Relaxed structures: Rh5Co

In Rh5Co, every Rh atom was replaced by Ru, Pd, Ag or Ir. Each began in the structure of Rh5Co, and the atoms and the lattice relaxed within its symmetry.

Ru5Co (P4/mmm), spin-polarized, relaxed in PBEsol:
{"group": "P4/mmm", "cell": {"a": 2.639, "c": 11.076}, "sites": [["Co", "1a", 0, 0, 0], ["Ru", "1d", 0.5, 0.5, 0.5], ["Ru", "2g", 0, 0, 0.3277], ["Ru", "2h", 0.5, 0.5, 0.1578]]}

Ru5Co (P4/mmm), spin-polarized, relaxed in r2SCAN:
{"group": "P4/mmm", "cell": {"a": 2.67, "c": 11.082}, "sites": [["Co", "1a", 0, 0, 0], ["Ru", "1d", 0.5, 0.5, 0.5], ["Ru", "2g", 0, 0, 0.3277], ["Ru", "2h", 0.5, 0.5, 0.1596]]}

Pd5Co (P4/mmm), spin-polarized, not the ground state, relaxed in PBEsol:
{"group": "P4/mmm", "cell": {"a": 2.7, "c": 11.484}, "sites": [["Co", "1a", 0, 0, 0], ["Pd", "1d", 0.5, 0.5, 0.5], ["Pd", "2g", 0, 0, 0.3261], ["Pd", "2h", 0.5, 0.5, 0.1509]]}

Pd5Co (P4/mmm), spin-polarized, not the ground state, relaxed in r2SCAN:
{"group": "P4/mmm", "cell": {"a": 2.712, "c": 11.71}, "sites": [["Co", "1a", 0, 0, 0], ["Pd", "1d", 0.5, 0.5, 0.5], ["Pd", "2g", 0, 0, 0.3267], ["Pd", "2h", 0.5, 0.5, 0.1515]]}

Ag5Co (P4/mmm), spin-polarized, unstable to distortion according to a learned potential, relaxed in PBEsol:
{"group": "P4/mmm", "cell": {"a": 2.803, "c": 11.953}, "sites": [["Ag", "1d", 0.5, 0.5, 0.5], ["Ag", "2g", 0, 0, 0.3254], ["Ag", "2h", 0.5, 0.5, 0.1504], ["Co", "1a", 0, 0, 0]]}

Ag5Co (P4/mmm), spin-polarized, unstable to distortion according to a learned potential, relaxed in r2SCAN:
{"group": "P4/mmm", "cell": {"a": 2.84, "c": 12.154}, "sites": [["Ag", "1d", 0.5, 0.5, 0.5], ["Ag", "2g", 0, 0, 0.3268], ["Ag", "2h", 0.5, 0.5, 0.1522], ["Co", "1a", 0, 0, 0]]}

Ir5Co (P4/mmm), spin-polarized, relaxed in PBEsol:
{"group": "P4/mmm", "cell": {"a": 2.69, "c": 11.154}, "sites": [["Co", "1a", 0, 0, 0], ["Ir", "1d", 0.5, 0.5, 0.5], ["Ir", "2g", 0, 0, 0.3273], ["Ir", "2h", 0.5, 0.5, 0.1558]]}

Pd5Co (P4/mmm), held on the lattice of Rh5Co, spin-polarized, relaxed in PBEsol:
{"group": "P4/mmm", "cell": {"a": 2.659, "c": 11.056}, "sites": [["Co", "1a", 0, 0, 0], ["Pd", "1d", 0.5, 0.5, 0.5], ["Pd", "2g", 0, 0, 0.3263], ["Pd", "2h", 0.5, 0.5, 0.1513]]}

Pd5Co (P4/mmm), held on the lattice of Rh5Co, spin-polarized, relaxed in r2SCAN:
{"group": "P4/mmm", "cell": {"a": 2.684, "c": 11.119}, "sites": [["Co", "1a", 0, 0, 0], ["Pd", "1d", 0.5, 0.5, 0.5], ["Pd", "2g", 0, 0, 0.3264], ["Pd", "2h", 0.5, 0.5, 0.1512]]}
